Relaxed structures: Mn2BiAs

Films of Mn2BiAs with (11-20) faces were cut to different thicknesses. Each has the bulk's composition, and bare surfaces. The in-plane lattice was held at the bulk's, and all atoms relaxed.

The (11-20) surface of Mn2BiAs (P-6m2), 3.8 Å film, spin-polarized, relaxed in PBEsol (GPAW):
8
Lattice="5.827 0 0 0 6.5665 0 0 0 14.8949" pbc="T T F"
Bi 2.913 4.925 5.95
As 0 1.642 6.397
Mn 1.388 0 7.447
Mn 4.439 0 7.447
Mn 1.388 3.283 7.448
Mn 4.439 3.283 7.448
As 0 4.925 8.498
Bi 2.913 1.642 8.945

The (11-20) surface of Mn2BiAs (P-6m2), 5.7 Å film, spin-polarized, relaxed in PBEsol (GPAW):
12
Lattice="5.827 0 0 0 6.5665 0 0 0 16.7898" pbc="T T F"
Bi 2.913 5.504 6.222
As 0 1.167 6.627
Mn 1.306 3.284 6.669
Mn 4.521 3.284 6.669
Bi 2.913 2.075 8.395
As 0 4.438 8.395
Mn 1.336 6.489 8.395
Mn 4.491 6.489 8.395
Mn 1.306 3.284 10.121
Mn 4.521 3.284 10.121
As 0 1.167 10.162
Bi 2.913 5.504 10.568

The (11-20) surface of Mn2BiAs (P-6m2), 7.6 Å film, spin-polarized, relaxed in PBEsol (GPAW):
16
Lattice="5.827 0 0 0 6.5665 0 0 0 18.6847" pbc="T T F"
Bi 2.913 5.423 6.138
As 0 1.294 6.524
Mn 1.301 3.325 6.849
Mn 4.526 3.325 6.849
Mn 1.301 6.492 8.117
Mn 4.526 6.492 8.117
Bi 2.913 2.09 8.576
As 0 4.39 8.6
As 0 1.107 10.084
Bi 2.913 5.374 10.109
Mn 1.301 3.208 10.568
Mn 4.526 3.208 10.568
Mn 1.301 0.042 11.835
Mn 4.526 0.042 11.835
As 0 4.578 12.161
Bi 2.913 2.14 12.547
